Crystal record: Ge2HfTiO6 (Fm-3m)

Ge2HfTiO6 was derived from Pb2HfTiO6 (Fm-3m; itself made from PbTiO3 by substitution) by replacing Pb by Ge.

How was it computed?
The geometry is from PBEsol (GPAW, 800 eV cutoff) under symmetry constraints. Single-point runs followed with G0W0@PBE (VASP). Values from the machine-learned potential SevenNet-0 follow a separate relaxation.

Computing times, on virtual CPUs of a shared server
Method | k-points | One run
PBEsol (GPAW) | 5×5×5 | 2.8 min on 2 CPUs
r2SCAN+rVV10 (VASP) | 5×5×5 | not given
HSE06 (VASP) | 3×3×3 | not given
G0W0@PBE (VASP) | 2×2×2 | not given
SevenNet-0 | n/a | under 1 s on 1 CPU
One run is the wall time to compute the 10-atom cell from scratch, at fixed geometry with those k-points, plus any analysis of its bands, orbitals and charges, which differs between methods.

A machine-learned potential finds that this structure, once disturbed, distorts and gains at least 274 meV per atom. The G0W0@PBE gap is rough, as its k-mesh is coarse.

Where are the atoms?
The crystal is cubic (Fm-3m). Its primitive cell in extended XYZ format, in Å:
10
Lattice="-2.7964 -2.7964 3.9547 -2.7964 2.7964 3.9547 -5.5928 0 0" pbc="T T T"
O -4.154 1.439 3.955
O -5.593 0 1.92
O -4.154 -1.439 3.955
O -7.031 -1.439 3.955
O -5.593 0 5.989
O -7.031 1.439 3.955
Ti 0 0 0
Hf -5.593 0 3.955
Ge -2.796 0 1.977
Ge -8.389 0 5.932

What is known of its stability?
At 0 K, SevenNet-0 finds it unstable, with imaginary vibration at the zone centre (down to 296i cm⁻¹).

What does the calculation predict?
Band gap (eV): PBEsol gives 1.67, G0W0@PBE gives 1.84
Formation energy (eV/atom): PBEsol gives −2.092, SevenNet-0 gives −2.060
Volume per atom (Å³): PBEsol gives 12.37, SevenNet-0 gives 12.64
Harmonic-mean electron mass (m_e): PBEsol gives 0.272

In PBEsol the gap is nearly direct; the valence edge is mainly O p; the conduction edge is mainly Ge p and O s. The hybrid HSE06 in the program VASP disagrees on the band gap, giving 2.93 eV.